Relaxed structures: Y2ScGaN4

In Y2ScGaN4, a fraction x of the Y atoms was replaced by Al. Every composition used one cell of 8 atoms with 2 of these sites, and the atoms and the lattice relaxed.

Y2ScGaN4 (Cm), relaxed in PBE (Quantum ESPRESSO):
{"group": "Cm", "cell": {"a": 10.892, "b": 3.283, "c": 5.855, "beta": 96.98}, "sites": [["Ga", "2a", 0.2336, 0, 0.7089], ["N", "2a", 0.1224, 0, 0.3941], ["N", "2a", 0.135, 0.5, 0.859], ["N", "2a", 0.3702, 0.5, 0.6337], ["N", "2a", 0.392, 0, 0.169], ["Sc", "2a", 0.4966, 0, 0.497], ["Y", "2a", 0.2524, 0.5, 0.251], ["Y", "2a", 0.4978, 0.5, 0.9874]]}

YAlScGaN4 (Cm), relaxed in PBE (Quantum ESPRESSO):
{"group": "Cm", "cell": {"a": 11.078, "b": 3.194, "c": 5.57, "beta": 102.13}, "sites": [["Al", "2a", 0.0175, 0, 0.0327], ["Ga", "2a", 0.2175, 0.5, 0.2863], ["N", "2a", 0.1176, 0, 0.3742], ["N", "2a", 0.1322, 0.5, 0.9222], ["N", "2a", 0.3631, 0.5, 0.5604], ["N", "2a", 0.4197, 0, 0.0843], ["Sc", "2a", 0.4774, 0, 0.4601], ["Y", "2a", 0.255, 0, 0.7797]]}

YAlScGaN4 (Cm), relaxed in r2SCAN (our DFT code):
{"group": "Cm", "cell": {"a": 11.077, "b": 3.169, "c": 5.552, "beta": 102.25}, "sites": [["Al", "2a", 0.0194, 0, 0.0347], ["Ga", "2a", 0.215, 0.5, 0.2886], ["N", "2a", 0.1172, 0, 0.3752], ["N", "2a", 0.1341, 0.5, 0.9274], ["N", "2a", 0.3609, 0.5, 0.5546], ["N", "2a", 0.4219, 0, 0.0814], ["Sc", "2a", 0.4757, 0, 0.4571], ["Y", "2a", 0.2559, 0, 0.781]]}

Al2ScGaN4 (Cm), relaxed in PBEsol (our DFT code):
{"group": "Cm", "cell": {"a": 9.824, "b": 2.985, "c": 5.174, "beta": 100.17}, "sites": [["Al", "2a", 0.2481, 0.5, 0.2437], ["Al", "2a", 0.4994, 0.5, 0.0017], ["Ga", "2a", 0.2521, 0, 0.7528], ["N", "2a", 0.1228, 0.5, 0.8945], ["N", "2a", 0.1318, 0, 0.3594], ["N", "2a", 0.3702, 0.5, 0.6293], ["N", "2a", 0.3731, 0, 0.1167], ["Sc", "2a", 0.0024, 0.5, 0.5019]]}
